Relaxed structures: TiPt2CuAl2

Films of TiPt2CuAl2 with (110) faces were cut to different thicknesses. Each has the bulk's composition, and bare surfaces. Indices refer to the conventional cell of the ordered crystal (P2/m). The in-plane lattice was held at the bulk's, and all atoms relaxed.

The (110) surface of TiPt2CuAl2 (P2/m), 3.8 Å film, relaxed in r2SCAN:
12
Lattice="5.2884 0.0039 0 -1.8398 9.0268 0 0 0 15.5224" pbc="T T F"
Pt 2.771 0.847 6.546
Al 1.117 2.811 6.749
Cu 1.157 7.339 6.698
Ti 0.032 0.154 6.905
Pt 3.664 3.598 6.94
Al -0.503 5.731 7.671
Al 2.107 5.337 7.851
Ti 3.412 1.888 8.617
Pt 3.228 7.474 8.582
Cu 0.447 3.729 8.824
Al 0.486 8.258 8.773
Pt 0.672 1.195 8.977

The (110) surface of TiPt2CuAl2 (P2/m), 3.8 Å film, relaxed in PBEsol:
12
Lattice="5.2626 -0.0003 0 -1.838 8.9863 0 0 0 15.5224" pbc="T T F"
Pt 2.694 0.842 6.639
Cu 1.167 7.298 6.683
Ti 5.193 0.126 6.837
Al 1.059 2.802 6.75
Pt 3.625 3.551 6.95
Al -0.513 5.702 7.636
Al 2.1 5.314 7.887
Pt 3.224 7.465 8.573
Ti 3.494 1.903 8.685
Cu 0.42 3.717 8.839
Al 0.528 8.214 8.772
Pt 0.731 1.188 8.883

The (110) surface of TiPt2CuAl2 (P2/m), 7.5 Å film, relaxed in r2SCAN:
24
Lattice="5.2884 0.0039 0 -1.8398 9.0268 0 0 0 19.2796" pbc="T T F"
Al 1.597 2.823 6.729
Cu 1.473 7.491 6.762
Ti -1.019 8.777 6.847
Pt 4.052 3.581 6.85
Al -0.327 5.863 7.047
Pt 3.072 0.859 7.504
Al 2.391 5.372 7.691
Pt 0.352 1.519 8.458
Pt 3.363 7.43 8.744
Cu 0.575 4.09 8.756
Al 0.69 7.606 9.083
Ti 3.24 3.182 9.193
Ti 3.647 0.901 10.086
Al -0.931 5.5 10.197
Pt 1.684 5.68 10.536
Cu -0.817 9.016 10.524
Pt 1.246 2.56 10.821
Al 2.656 7.738 11.588
Pt 3.815 3.224 11.775
Al 0.086 7.243 12.233
Pt 2.835 0.502 12.429
Ti 0.778 4.329 12.433
Cu 3.574 5.619 12.517
Al 0.002 1.256 12.551

The (110) surface of TiPt2CuAl2 (P2/m), 7.5 Å film, relaxed in PBEsol:
24
Lattice="5.2626 -0.0003 0 -1.838 8.9863 0 0 0 19.2796" pbc="T T F"
Al 1.578 2.79 6.713
Pt 4.047 3.531 6.847
Cu 1.512 7.458 6.773
Ti -0.989 8.691 6.841
Al -0.295 5.827 6.998
Pt 3.079 0.855 7.515
Al 2.411 5.343 7.704
Pt 0.377 1.464 8.466
Cu 0.568 4.045 8.72
Pt 3.342 7.421 8.787
Al 0.674 7.596 9.086
Ti 3.227 3.146 9.182
Ti 3.623 0.912 10.097
Al -0.925 5.449 10.194
Pt 1.67 5.624 10.493
Cu 1.019 0.014 10.559
Pt 1.211 2.595 10.814
Al 2.601 7.702 11.576
Pt 3.771 3.204 11.764
Al 0.044 7.218 12.281
Pt 2.803 0.528 12.432
Ti 0.738 4.354 12.439
Cu 3.5 5.587 12.507
Al 0.01 1.269 12.566

The (110) surface of TiPt2CuAl2 (P2/m), 11.3 Å film, relaxed in r2SCAN:
36
Lattice="5.2884 0.0039 0 -1.8398 9.0268 0 0 0 23.0369" pbc="T T F"
Pt 3.651 4.781 6.376
Al 0.996 4.428 6.457
Al -0.41 6.956 6.621
Cu 1.012 8.867 6.554
Al 2.317 6.815 6.964
Ti 0.163 0.472 7.737
Pt 2.537 1.723 8.129
Pt -0.081 3.127 8.317
Ti 2.709 4.28 8.592
Cu 0.544 5.827 8.642
Al 1.124 8.259 8.971
Pt 3.764 7.368 9.164
Ti 4.018 1.695 10.187
Cu 1.237 0.476 10.281
Al -0.587 4.657 10.511
Pt 1.409 2.94 10.665
Pt 2.069 5.653 10.807
Al 0.256 7.19 11.51
Al 2.946 7.958 11.527
Pt 2.973 0.468 12.229
Pt 3.633 3.181 12.372
Al 0.341 1.46 12.526
Cu 3.805 5.645 12.756
Ti 1.024 4.426 12.85
Pt -0.562 7.779 13.873
Al 2.078 6.889 14.066
Cu 4.497 0.294 14.395
Ti 2.332 1.841 14.445
Pt -0.166 2.99 14.72
Pt 2.505 4.398 14.908
Ti -0.409 5.645 15.3
Al 0.885 8.333 16.073
Al 3.612 8.192 16.416
Cu 2.19 6.281 16.483
Al 4.046 1.692 16.58
Pt 1.391 1.34 16.661

The (110) surface of TiPt2CuAl2 (P2/m), 11.3 Å film, relaxed in PBEsol:
36
Lattice="5.2626 -0.0003 0 -1.838 8.9863 0 0 0 23.0369" pbc="T T F"
Al 1.084 4.272 6.446
Pt 3.721 4.67 6.403
Al -0.369 6.879 6.583
Cu 1.063 8.776 6.587
Al 2.349 6.703 6.99
Ti 0.186 0.418 7.763
Pt 2.557 1.683 8.133
Pt -0.052 3.036 8.322
Ti 2.738 4.234 8.609
Cu 0.535 5.704 8.588
Al 1.143 8.15 8.995
Pt -1.469 7.263 9.181
Ti 4.007 1.681 10.201
Cu 1.273 0.454 10.269
Al -0.59 4.629 10.524
Pt 1.435 2.918 10.641
Pt 2.037 5.626 10.774
Al 0.244 7.15 11.545
Al 2.931 7.924 11.491
Pt 2.976 0.463 12.263
Pt 3.577 3.171 12.396
Al 0.34 1.46 12.513
Ti 1.005 4.407 12.835
Cu 3.739 5.634 12.768
Pt -0.619 7.812 13.856
Al 2.031 6.924 14.041
Cu 4.477 0.384 14.449
Ti 2.274 1.854 14.428
Pt -0.198 3.052 14.715
Pt 2.455 4.405 14.904
Ti -0.436 5.671 15.274
Al 0.826 8.371 16.047
Cu 2.111 6.299 16.45
Al 3.543 8.196 16.454
Pt 1.291 1.418 16.634
Al 3.929 1.816 16.591
